Relaxed structures: Hf4Ti3IrSi8

In Hf4Ti3IrSi8, a fraction x of the Ti atoms was replaced by Zr. Every composition used one cell of 16 atoms with 3 of these sites, and the atoms and the lattice relaxed.

Hf4ZrTi2IrSi8 (Pm), relaxed in PBEsol:
{"group": "Pm", "cell": {"a": 6.577, "b": 3.771, "c": 10.182, "beta": 90.65}, "sites": [["Hf", "1a", 0.3146, 0, 0.3149], ["Hf", "1a", 0.8285, 0, 0.9336], ["Hf", "1b", 0.1711, 0.5, 0.0648], ["Hf", "1b", 0.1789, 0.5, 0.5586], ["Ir", "1b", 0.6808, 0.5, 0.1892], ["Si", "1a", 0.4745, 0, 0.5696], ["Si", "1a", 0.4755, 0, 0.0804], ["Si", "1a", 0.9293, 0, 0.1856], ["Si", "1a", 0.9457, 0, 0.6725], ["Si", "1b", 0.0257, 0.5, 0.3207], ["Si", "1b", 0.0403, 0.5, 0.8149], ["Si", "1b", 0.5495, 0.5, 0.9332], ["Si", "1b", 0.5567, 0.5, 0.4253], ["Ti", "1a", 0.8217, 0, 0.434], ["Ti", "1b", 0.6771, 0.5, 0.6853], ["Zr", "1a", 0.33, 0, 0.8174]]}

Hf4Zr2TiIrSi8 (Pm), relaxed in PBEsol:
{"group": "Pm", "cell": {"a": 6.649, "b": 3.783, "c": 10.274, "beta": 91.36}, "sites": [["Hf", "1a", 0.3182, 0, 0.313], ["Hf", "1a", 0.829, 0, 0.9327], ["Hf", "1b", 0.1729, 0.5, 0.56], ["Hf", "1b", 0.1774, 0.5, 0.0631], ["Ir", "1b", 0.6851, 0.5, 0.1834], ["Si", "1a", 0.4635, 0, 0.5744], ["Si", "1a", 0.48, 0, 0.081], ["Si", "1a", 0.9353, 0, 0.1798], ["Si", "1a", 0.9466, 0, 0.6783], ["Si", "1b", 0.036, 0.5, 0.3146], ["Si", "1b", 0.0413, 0.5, 0.817], ["Si", "1b", 0.5414, 0.5, 0.4286], ["Si", "1b", 0.5516, 0.5, 0.9342], ["Ti", "1b", 0.674, 0.5, 0.6875], ["Zr", "1a", 0.3294, 0, 0.82], ["Zr", "1a", 0.8185, 0, 0.4324]]}

Hf4Zr3IrSi8 (Pm), relaxed in PBEsol:
{"group": "Pm", "cell": {"a": 6.722, "b": 3.8, "c": 10.317, "beta": 90.87}, "sites": [["Hf", "1a", 0.3121, 0, 0.3116], ["Hf", "1a", 0.8306, 0, 0.9343], ["Hf", "1b", 0.1721, 0.5, 0.5574], ["Hf", "1b", 0.1769, 0.5, 0.0642], ["Ir", "1b", 0.6853, 0.5, 0.1852], ["Si", "1a", 0.4534, 0, 0.5675], ["Si", "1a", 0.4788, 0, 0.0827], ["Si", "1a", 0.9339, 0, 0.1806], ["Si", "1a", 0.9607, 0, 0.6792], ["Si", "1b", 0.0333, 0.5, 0.3144], ["Si", "1b", 0.0483, 0.5, 0.8198], ["Si", "1b", 0.5395, 0.5, 0.4209], ["Si", "1b", 0.551, 0.5, 0.9406], ["Zr", "1a", 0.3327, 0, 0.8215], ["Zr", "1a", 0.8177, 0, 0.4331], ["Zr", "1b", 0.6738, 0.5, 0.6868]]}
